Orthorhombic Zn3SnS2Se2 from first principles

This crystal was modelled from Pb3SnS2Se2 (Pmmm; itself made from PbSe by substitution) by replacing Pb by Zn.

Method
r2SCAN: meta-GGA DFT (our DFT code), gave the structure
PBE: plane-wave DFT (our DFT code), relaxed for itself
MACE-MPA-0: machine-learned potential, relaxed for itself

Computing times, on virtual CPUs of a shared Intel Xeon (Granite Rapids) server
Method | k-points | One run
r2SCAN (our DFT code) | 11×8×5 | 4.8 min on 1 CPU
r2SCAN (VASP) | 11×8×5 | not given
PBE (our DFT code) | 11×8×5 | 2.3 min on 1 CPU
MACE-MPA-0 | n/a | under 1 s on 1 CPU
One run is the wall time to compute the 8-atom cell from scratch, at fixed geometry with those k-points, plus any analysis of its bands, orbitals and charges, which differs between methods.

A machine-learned potential finds that this structure, once disturbed, distorts and gains at least 119 meV per atom. The density of states is a broadened average over interpolated bands, and can be 20% or more from the value at the Fermi level itself. The formation energy's elemental references include the S8 molecule.

Properties
Method | Formation energy (eV/atom) | Volume per atom (Å³) | Density of states at E_F (states/eV per atom)
r2SCAN | −0.512 | 19.44 | 0.13
PBE | −0.410 | 19.97 | 0.15
MACE-MPA-0 | −0.403 | 20.07 | n/a

It has no band gap in r2SCAN.

Stability
At 0 K, MACE-MPA-0 finds it unstable, with imaginary vibration at the zone centre (down to 114i cm⁻¹).

Structure
The crystal is orthorhombic (Pmmm). Its primitive cell in JSON:
{"lattice_angstrom": [[3.7486, 0.0, 0.0], [0.0, 5.5114, 0.0], [0.0, 0.0, 7.5277]], "species": ["S", "S", "Se", "Se", "Sn", "Zn", "Zn", "Zn"], "fractional": [[0.5, 0.0, 0.7734], [0.5, 0.0, 0.2266], [0.0, 0.5, 0.0], [0.0, 0.5, 0.5], [0.0, 0.0, 0.5], [0.0, 0.0, 0.0], [0.5, 0.5, 0.7606], [0.5, 0.5, 0.2394]]}